Relaxed structures: ZrTiSi2

Hydrostatic pressure was applied to ZrTiSi2. The atoms and the lattice relaxed at each pressure.

ZrTiSi2 (Pmmm), at 2 GPa, relaxed in PBEsol (GPAW):
{"group": "Pmmm", "cell": {"a": 3.75, "b": 3.85, "c": 4.317}, "sites": [["Si", "1f", 0.5, 0.5, 0], ["Si", "1g", 0, 0.5, 0.5], ["Ti", "1d", 0.5, 0, 0.5], ["Zr", "1a", 0, 0, 0]]}

ZrTiSi2 (Pmmm), at 4 GPa, relaxed in PBEsol (GPAW):
{"group": "Pmmm", "cell": {"a": 3.74, "b": 3.841, "c": 4.28}, "sites": [["Si", "1f", 0.5, 0.5, 0], ["Si", "1g", 0, 0.5, 0.5], ["Ti", "1d", 0.5, 0, 0.5], ["Zr", "1a", 0, 0, 0]]}

ZrTiSi2 (Pmmm), at 6 GPa, relaxed in PBEsol (GPAW):
{"group": "Pmmm", "cell": {"a": 3.729, "b": 3.831, "c": 4.244}, "sites": [["Si", "1f", 0.5, 0.5, 0], ["Si", "1g", 0, 0.5, 0.5], ["Ti", "1d", 0.5, 0, 0.5], ["Zr", "1a", 0, 0, 0]]}

ZrTiSi2 (Pmmm), at 8 GPa, relaxed in PBEsol (GPAW):
{"group": "Pmmm", "cell": {"a": 3.718, "b": 3.822, "c": 4.214}, "sites": [["Si", "1f", 0.5, 0.5, 0], ["Si", "1g", 0, 0.5, 0.5], ["Ti", "1d", 0.5, 0, 0.5], ["Zr", "1a", 0, 0, 0]]}
